Relaxed structures: TiSi2

In TiSi2, every Ti atom was replaced by V, Ge, Nb or W. Each began in the structure of TiSi2, and the atoms and the lattice relaxed within its symmetry.

TiSi2 (Fddd), relaxed in vdW-DF3-opt1 (Quantum ESPRESSO):
{"group": "Fddd", "origin": 2, "cell": {"a": 4.791, "b": 8.239, "c": 8.526}, "sites": [["Si", "16f", 0.125, 0.289, 0.125], ["Ti", "8b", 0.125, 0.125, 0.625]]}

TiSi2 (Fddd), relaxed in TM (VASP):
{"group": "Fddd", "origin": 2, "cell": {"a": 4.755, "b": 8.157, "c": 8.508}, "sites": [["Si", "16f", 0.125, 0.2877, 0.125], ["Ti", "8b", 0.125, 0.125, 0.625]]}

VSi2 (Fddd), relaxed in PBEsol (our DFT code):
{"group": "Fddd", "origin": 2, "cell": {"a": 4.507, "b": 7.929, "c": 8.357}, "sites": [["Si", "16f", 0.125, 0.2865, 0.125], ["V", "8b", 0.125, 0.125, 0.625]]}

VSi2 (Fddd), relaxed in HISS (our DFT code):
{"group": "Fddd", "origin": 2, "cell": {"a": 4.45, "b": 7.948, "c": 8.261}, "sites": [["Si", "16f", 0.125, 0.2841, 0.125], ["V", "8b", 0.125, 0.125, 0.625]]}

VSi2 (Fddd), relaxed in HSE06 (our DFT code):
{"group": "Fddd", "origin": 2, "cell": {"a": 4.485, "b": 7.985, "c": 8.31}, "sites": [["Si", "16f", 0.125, 0.2844, 0.125], ["V", "8b", 0.125, 0.125, 0.625]]}

GeSi2 (Fddd), relaxed in PBEsol (our DFT code):
{"group": "Fddd", "origin": 2, "cell": {"a": 5.259, "b": 7.95, "c": 9.165}, "sites": [["Ge", "8b", 0.125, 0.125, 0.625], ["Si", "16f", 0.125, 0.2841, 0.125]]}

GeSi2 (Fddd), relaxed in AM05 (SIESTA):
{"group": "Fddd", "origin": 2, "cell": {"a": 5.11, "b": 7.995, "c": 9.259}, "sites": [["Ge", "8b", 0.125, 0.125, 0.625], ["Si", "16f", 0.125, 0.2849, 0.125]]}

NbSi2 (Fddd), relaxed in HISS (our DFT code):
{"group": "Fddd", "origin": 2, "cell": {"a": 4.756, "b": 8.471, "c": 8.569}, "sites": [["Nb", "8b", 0.125, 0.125, 0.625], ["Si", "16f", 0.125, 0.2763, 0.125]]}

NbSi2 (Fddd), relaxed in HSE06 (our DFT code):
{"group": "Fddd", "origin": 2, "cell": {"a": 4.774, "b": 8.489, "c": 8.608}, "sites": [["Nb", "8b", 0.125, 0.125, 0.625], ["Si", "16f", 0.125, 0.2767, 0.125]]}

NbSi2 (Fddd), relaxed in AM05 (SIESTA):
{"group": "Fddd", "origin": 2, "cell": {"a": 4.763, "b": 8.317, "c": 8.673}, "sites": [["Nb", "8b", 0.125, 0.125, 0.625], ["Si", "16f", 0.125, 0.2803, 0.125]]}

WSi2 (Fddd), relaxed in PBEsol (our DFT code):
{"group": "Fddd", "origin": 2, "cell": {"a": 4.558, "b": 7.881, "c": 8.906}, "sites": [["Si", "16f", 0.125, 0.2888, 0.125], ["W", "8b", 0.125, 0.125, 0.625]]}

WSi2 (Fddd), relaxed in vdW-DF3-opt1 (Quantum ESPRESSO):
{"group": "Fddd", "origin": 2, "cell": {"a": 4.578, "b": 7.939, "c": 8.924}, "sites": [["Si", "16f", 0.125, 0.2885, 0.125], ["W", "8b", 0.125, 0.125, 0.625]]}

WSi2 (Fddd), relaxed in TM (VASP):
{"group": "Fddd", "origin": 2, "cell": {"a": 4.553, "b": 7.855, "c": 8.907}, "sites": [["Si", "16f", 0.125, 0.2887, 0.125], ["W", "8b", 0.125, 0.125, 0.625]]}

WSi2 (Fddd), relaxed in HISS (our DFT code):
{"group": "Fddd", "origin": 2, "cell": {"a": 4.518, "b": 7.799, "c": 8.933}, "sites": [["Si", "16f", 0.125, 0.2897, 0.125], ["W", "8b", 0.125, 0.125, 0.625]]}

WSi2 (Fddd), relaxed in HSE06 (our DFT code):
{"group": "Fddd", "origin": 2, "cell": {"a": 4.54, "b": 7.839, "c": 8.965}, "sites": [["Si", "16f", 0.125, 0.2897, 0.125], ["W", "8b", 0.125, 0.125, 0.625]]}

WSi2 (Fddd), relaxed in AM05 (SIESTA):
{"group": "Fddd", "origin": 2, "cell": {"a": 4.554, "b": 7.856, "c": 8.911}, "sites": [["Si", "16f", 0.125, 0.2888, 0.125], ["W", "8b", 0.125, 0.125, 0.625]]}

VSi2 (Fddd), held on the lattice of TiSi2, relaxed in PBEsol (our DFT code):
{"group": "Fddd", "origin": 2, "cell": {"a": 4.762, "b": 8.182, "c": 8.496}, "sites": [["Si", "16f", 0.125, 0.2868, 0.125], ["V", "8b", 0.125, 0.125, 0.625]]}

VSi2 (Fddd), held on the lattice of TiSi2, relaxed in r2SCAN (our DFT code):
{"group": "Fddd", "origin": 2, "cell": {"a": 4.781, "b": 8.231, "c": 8.518}, "sites": [["Si", "16f", 0.125, 0.285, 0.125], ["V", "8b", 0.125, 0.125, 0.625]]}

VSi2 (Fddd), held on the lattice of TiSi2, relaxed in HISS (our DFT code):
{"group": "Fddd", "origin": 2, "cell": {"a": 4.746, "b": 8.202, "c": 8.426}, "sites": [["Si", "16f", 0.125, 0.2841, 0.125], ["V", "8b", 0.125, 0.125, 0.625]]}

VSi2 (Fddd), held on the lattice of TiSi2, relaxed in HSE06 (our DFT code):
{"group": "Fddd", "origin": 2, "cell": {"a": 4.771, "b": 8.235, "c": 8.473}, "sites": [["Si", "16f", 0.125, 0.2845, 0.125], ["V", "8b", 0.125, 0.125, 0.625]]}

VSi2 (Fddd), held on the lattice of TiSi2, relaxed in AM05 (SIESTA):
{"group": "Fddd", "origin": 2, "cell": {"a": 4.754, "b": 8.149, "c": 8.502}, "sites": [["Si", "16f", 0.125, 0.2866, 0.125], ["V", "8b", 0.125, 0.125, 0.625]]}
